Computed properties of IrSb3Te8 (R-3m)

This crystal was modelled from IrSb3S8 (R-3m) by replacing S by Te.

Structure relaxed by r2SCAN+D3(BJ) in the program VASP. Also run on that structure: the hybrid HSE06+D3(BJ) (VASP) and MS-PBEl (VASP). Relaxed separately: rev-vdW-DF2 (VASP).

Computing times, on virtual CPUs of a shared Intel Xeon server
Method | k-points | One run
r2SCAN+D3(BJ) (VASP) | 6×6×6 | 5.3 min on 4 CPUs
rev-vdW-DF2 (VASP) | 6×6×6 | 3.5 min on 4 CPUs
MS-PBEl (VASP) | 6×6×6 | 9 min on 2 CPUs
HSE06+D3(BJ) (VASP) | 6×6×6 | 63 min on 16 CPUs
One run is the wall time to compute the 12-atom cell from scratch, at fixed geometry with those k-points, plus any analysis of its bands, orbitals and charges, which differs between methods. HSE06+D3(BJ) (VASP) takes its exact exchange from every second k-point along each axis.

HSE06+D3(BJ) tends to make a metal's bands too wide and its moments too large, so a GGA is often nearer to measurement. MS-PBEl is a meta-GGA “made simple”, meant for molecules on metals. The density of states is a broadened average over interpolated bands, and can be 20% or more from the value at the Fermi level itself.

The crystal is trigonal (R-3m). Its primitive cell in POSCAR format:
IrSb3Te8
1.0
2.3588 6.3766 -4.0856
-4.7176 6.3766 0
2.3588 6.3766 4.0856
Te Sb Ir
8 3 1
Direct
0.2365 0.2365 0.2365
0.7635 0.7635 0.7635
0.237 0.7807 0.237
0.763 0.2193 0.763
0.237 0.237 0.7807
0.763 0.763 0.2193
0.7807 0.237 0.237
0.2193 0.763 0.763
0.5 0.5 0
0 0.5 0.5
0.5 0 0.5
0 0 0

Property | r2SCAN+D3(BJ) | HSE06+D3(BJ) | rev-vdW-DF2 | MS-PBEl
Formation energy (eV/atom) | −0.107 | n/a | −0.066 | n/a
Volume per atom (Å³) | 30.73 | n/a | 30.73 | n/a
Density of states within 0.4 eV of E_F (states/eV per atom) | 0.49 | 0.41 | 0.57 | 0.53

It has no band gap in r2SCAN+D3(BJ), and the states at the Fermi level are mainly Te p. It has none in HSE06+D3(BJ) either.